Relaxed structures: InGa5Sb6

In InGa5Sb6, one Ga atom in 10 (site 3 of 3) was replaced by Al, Cd or Hg. All runs used one cell of 24 atoms, in which the atoms and the lattice relaxed.

Al substituting for Ga (site 3 of 3) in InGa5Sb6 (P-4m2), 1 in 10, relaxed in r2SCAN:
{"group": "I-42m", "cell": {"a": 6.203, "c": 37.31}, "sites": [["Al", "2b", 0, 0, 0.5], ["Ga", "2a", 0, 0, 0], ["Ga", "4e", 0, 0, 0.1629], ["Ga", "4e", 0, 0, 0.3369], ["Ga", "8h", 0, 0.5, 0.0817], ["In", "4d", 0, 0.5, 0.25], ["Sb", "8i", 0.2491, 0.2491, 0.0409], ["Sb", "8i", 0.2496, 0.2496, 0.3777], ["Sb", "8i", 0.2498, 0.2498, 0.2035]]}

Al substituting for Ga (site 3 of 3) in InGa5Sb6 (P-4m2), 1 in 10, relaxed in PBEsol:
{"group": "I-42m", "cell": {"a": 6.182, "c": 37.159}, "sites": [["Al", "2b", 0, 0, 0.5], ["Ga", "2a", 0, 0, 0], ["Ga", "4e", 0, 0, 0.163], ["Ga", "4e", 0, 0, 0.3368], ["Ga", "8h", 0, 0.5, 0.0817], ["In", "4d", 0, 0.5, 0.25], ["Sb", "8i", 0.2489, 0.2489, 0.041], ["Sb", "8i", 0.2495, 0.2495, 0.3776], ["Sb", "8i", 0.2497, 0.2497, 0.2035]]}

Cd substituting for Ga (site 3 of 3) in InGa5Sb6 (P-4m2), 1 in 10, relaxed in r2SCAN:
{"group": "I-42m", "cell": {"a": 6.206, "c": 37.682}, "sites": [["Cd", "2b", 0, 0, 0.5], ["Ga", "2a", 0, 0, 0], ["Ga", "4e", 0, 0, 0.1627], ["Ga", "4e", 0, 0, 0.3356], ["Ga", "8h", 0, 0.5, 0.0825], ["In", "4d", 0, 0.5, 0.25], ["Sb", "8i", 0.2423, 0.2423, 0.0427], ["Sb", "8i", 0.2466, 0.2466, 0.3767], ["Sb", "8i", 0.248, 0.248, 0.2038]]}

Cd substituting for Ga (site 3 of 3) in InGa5Sb6 (P-4m2), 1 in 10, relaxed in PBEsol:
{"group": "I-42m", "cell": {"a": 6.18, "c": 37.478}, "sites": [["Cd", "2b", 0, 0, 0.5], ["Ga", "2a", 0, 0, 0], ["Ga", "4e", 0, 0, 0.1626], ["Ga", "4e", 0, 0, 0.3355], ["Ga", "8h", 0, 0.5, 0.0824], ["In", "4d", 0, 0.5, 0.25], ["Sb", "8i", 0.243, 0.243, 0.0424], ["Sb", "8i", 0.2465, 0.2465, 0.3768], ["Sb", "8i", 0.2478, 0.2478, 0.2038]]}

Hg substituting for Ga (site 3 of 3) in InGa5Sb6 (P-4m2), 1 in 10, relaxed in r2SCAN:
{"group": "I-42m", "cell": {"a": 6.203, "c": 37.69}, "sites": [["Ga", "2a", 0, 0, 0], ["Ga", "4e", 0, 0, 0.1628], ["Ga", "4e", 0, 0, 0.3356], ["Ga", "8h", 0, 0.5, 0.0826], ["Hg", "2b", 0, 0, 0.5], ["In", "4d", 0, 0.5, 0.25], ["Sb", "8i", 0.2426, 0.2426, 0.0426], ["Sb", "8i", 0.2468, 0.2468, 0.3767], ["Sb", "8i", 0.2482, 0.2482, 0.2038]]}

Hg substituting for Ga (site 3 of 3) in InGa5Sb6 (P-4m2), 1 in 10, relaxed in PBEsol:
{"group": "I-42m", "cell": {"a": 6.178, "c": 37.5}, "sites": [["Ga", "2a", 0, 0, 0], ["Ga", "4e", 0, 0, 0.1627], ["Ga", "4e", 0, 0, 0.3355], ["Ga", "8h", 0, 0.5, 0.0825], ["Hg", "2b", 0, 0, 0.5], ["In", "4d", 0, 0.5, 0.25], ["Sb", "8i", 0.2432, 0.2432, 0.0424], ["Sb", "8i", 0.2466, 0.2466, 0.3768], ["Sb", "8i", 0.2478, 0.2478, 0.2038]]}
